Pt4Au5 (I4/mmm)

The starting structure is a calculated one from the Alexandria database (agm003266833).

r2SCAN: meta-GGA DFT (our DFT code), gave the structure
HSE06: hybrid DFT (our DFT code), at the r2SCAN geometry
PBEsol: plane-wave DFT (our DFT code), relaxed for itself
SevenNet-l3i5: machine-learned potential, relaxed for itself

Computing times, on virtual CPUs of a shared Intel Xeon server
Method | k-points | One run
r2SCAN (our DFT code) | 8×8×8 | 3.1 min on 1 CPU
r2SCAN (VASP) | 8×8×8 | not given
PBEsol (our DFT code) | 8×8×8 | 1.7 min on 1 CPU
r2SCAN+D3(BJ)-ATM+SOC (our DFT code) | 8×8×8 | 3.3 min on 2 CPUs
HSE06 (our DFT code) | 8×8×8 | 2.3 min on 16 CPUs
SevenNet-l3i5 | n/a | under 1 s on 1 CPU
One run is the wall time to compute the 9-atom cell from scratch, at fixed geometry with those k-points, plus any analysis of its bands, orbitals and charges, which differs between methods.

HSE06 tends to make a metal's bands too wide and its moments too large, so a GGA is often nearer to measurement. The density of states is a broadened average over interpolated bands, and can be 20% or more from the value at the Fermi level itself.

The crystal is tetragonal (I4/mmm). Its primitive cell in POSCAR format:
Pt4Au5
1.0
-4.313 4.313 1.9927
4.313 -4.313 1.9927
4.313 4.313 -1.9927
Pt Au
4 5
Direct
0 0.3399 0.3399
0 0.6601 0.6601
0.3399 0 0.3399
0.6601 0 0.6601
0 0 0
0.3324 0.3324 0.6648
0.6676 0.6676 0.3352
0.3324 0.6676 0
0.6676 0.3324 0

Property | Method and value
Formation energy (eV/atom) | r2SCAN gives 0.044, PBEsol gives 0.048, SevenNet-l3i5 gives 0.097
Volume per atom (Å³) | r2SCAN gives 16.47, PBEsol gives 16.08, SevenNet-l3i5 gives 17.03
Bulk modulus (GPa) | PBEsol gives 218, SevenNet-l3i5 gives 178
Density of states at E_F (states/eV per atom) | r2SCAN gives 0.69, HSE06 gives 0.50, PBEsol gives 0.75
Highest phonon at Γ (cm⁻¹) | PBEsol gives 155, SevenNet-l3i5 gives 119

It has no band gap in r2SCAN, and the states at the Fermi level are mainly Pt d. It has none in HSE06 either.

At 0 K, PBEsol finds no imaginary vibration at the zone centre. In r2SCAN it is unstable against its elements.